Relaxed structures: PdF5

One point defect at a time was put into PdF5: Pd vacancy; F interstitial. The perfect cell has 36 atoms. Its lattice was held, and the atoms relaxed.

A neutral Pd vacancy in PdF5 (C2/c), 36-atom cell, relaxed in r2SCAN+D3(BJ):
{"group": "P-1", "cell": {"a": 7.028, "b": 8.593, "c": 8.593, "alpha": 114.8, "beta": 101.37, "gamma": 101.37}, "sites": [["F", "2i", 0.0391, 0.3377, 0.4635], ["F", "2i", 0.0544, 0.6785, 0.1311], ["F", "2i", 0.1004, 0.0235, 0.8234], ["F", "2i", 0.1278, 0.5742, 0.8056], ["F", "2i", 0.1446, 0.9175, 0.4772], ["F", "2i", 0.1522, 0.2382, 0.1642], ["F", "2i", 0.2145, 0.9237, 0.0684], ["F", "2i", 0.2456, 0.276, 0.7296], ["F", "2i", 0.2617, 0.6212, 0.4021], ["F", "2i", 0.3486, 0.1702, 0.4202], ["F", "2i", 0.3629, 0.5155, 0.0952], ["F", "2i", 0.3853, 0.844, 0.803], ["F", "2i", 0.4355, 0.5188, 0.6378], ["F", "2i", 0.4533, 0.8644, 0.3094], ["F", "2i", 0.4937, 0.1897, 0.0738], ["Pd", "1a", 0, 0, 0], ["Pd", "2i", 0.0083, 0.6717, 0.3343], ["Pd", "2i", 0.4914, 0.3265, 0.6626]]}

A neutral Pd vacancy in PdF5 (C2/c), 36-atom cell, relaxed in rVV10:
{"group": "P-1", "cell": {"a": 7.145, "b": 8.612, "c": 8.612, "alpha": 114.69, "beta": 101.29, "gamma": 101.29}, "sites": [["F", "2i", 0.0437, 0.3374, 0.4597], ["F", "2i", 0.0514, 0.673, 0.1252], ["F", "2i", 0.0799, 0.0206, 0.8096], ["F", "2i", 0.1376, 0.5801, 0.807], ["F", "2i", 0.1457, 0.918, 0.4772], ["F", "2i", 0.1697, 0.2379, 0.1622], ["F", "2i", 0.2096, 0.9079, 0.0491], ["F", "2i", 0.2471, 0.2716, 0.7298], ["F", "2i", 0.2566, 0.6131, 0.3991], ["F", "2i", 0.3547, 0.1655, 0.4181], ["F", "2i", 0.3555, 0.8852, 0.7801], ["F", "2i", 0.3632, 0.5082, 0.0901], ["F", "2i", 0.4294, 0.5179, 0.6329], ["F", "2i", 0.4433, 0.8626, 0.3032], ["F", "2i", 0.489, 0.8255, 0.8715], ["Pd", "1a", 0, 0, 0], ["Pd", "2i", 0.0044, 0.669, 0.3332], ["Pd", "2i", 0.4945, 0.3276, 0.664]]}

A neutral F interstitial in PdF5 (C2/c), 36-atom cell, relaxed in r2SCAN+D3(BJ):
{"group": "P-1", "cell": {"a": 7.028, "b": 8.593, "c": 8.593, "alpha": 114.8, "beta": 101.37, "gamma": 101.37}, "sites": [["F", "1h", 0.5, 0.5, 0.5], ["F", "2i", 0.0426, 0.6894, 0.653], ["F", "2i", 0.0492, 0.0076, 0.2979], ["F", "2i", 0.0603, 0.3438, 0.9511], ["F", "2i", 0.1366, 0.2462, 0.6401], ["F", "2i", 0.1413, 0.9166, 0.0001], ["F", "2i", 0.1531, 0.5688, 0.3001], ["F", "2i", 0.2412, 0.6139, 0.9088], ["F", "2i", 0.2516, 0.9438, 0.5622], ["F", "2i", 0.2538, 0.2579, 0.1986], ["F", "2i", 0.3229, 0.5358, 0.6035], ["F", "2i", 0.3514, 0.846, 0.2586], ["F", "2i", 0.3595, 0.1816, 0.9036], ["F", "2i", 0.4409, 0.8802, 0.8413], ["F", "2i", 0.4438, 0.1931, 0.4773], ["F", "2i", 0.4625, 0.5281, 0.1508], ["Pd", "1b", 0, 0, 0.5], ["Pd", "1f", 0.5, 0, 0.5], ["Pd", "2i", 0.008, 0.3253, 0.1476], ["Pd", "2i", 0.4927, 0.681, 0.8558]]}

A neutral F interstitial in PdF5 (C2/c), 36-atom cell, relaxed in rVV10:
{"group": "P-1", "cell": {"a": 7.145, "b": 8.612, "c": 8.612, "alpha": 114.69, "beta": 101.29, "gamma": 101.29}, "sites": [["F", "1h", 0.5, 0.5, 0.5], ["F", "2i", 0.0428, 0.686, 0.6473], ["F", "2i", 0.0506, 0.0087, 0.2948], ["F", "2i", 0.0632, 0.3425, 0.9479], ["F", "2i", 0.1375, 0.2498, 0.6422], ["F", "2i", 0.14, 0.9191, 0.9985], ["F", "2i", 0.1546, 0.5743, 0.3009], ["F", "2i", 0.2397, 0.6115, 0.9112], ["F", "2i", 0.2511, 0.9403, 0.563], ["F", "2i", 0.2553, 0.2568, 0.2014], ["F", "2i", 0.3177, 0.5358, 0.6014], ["F", "2i", 0.3511, 0.8459, 0.2547], ["F", "2i", 0.3584, 0.1812, 0.9002], ["F", "2i", 0.4379, 0.883, 0.8414], ["F", "2i", 0.4408, 0.1965, 0.4792], ["F", "2i", 0.4619, 0.5321, 0.152], ["Pd", "1b", 0, 0, 0.5], ["Pd", "1f", 0.5, 0, 0.5], ["Pd", "2i", 0.0098, 0.3266, 0.149], ["Pd", "2i", 0.4911, 0.6805, 0.856]]}
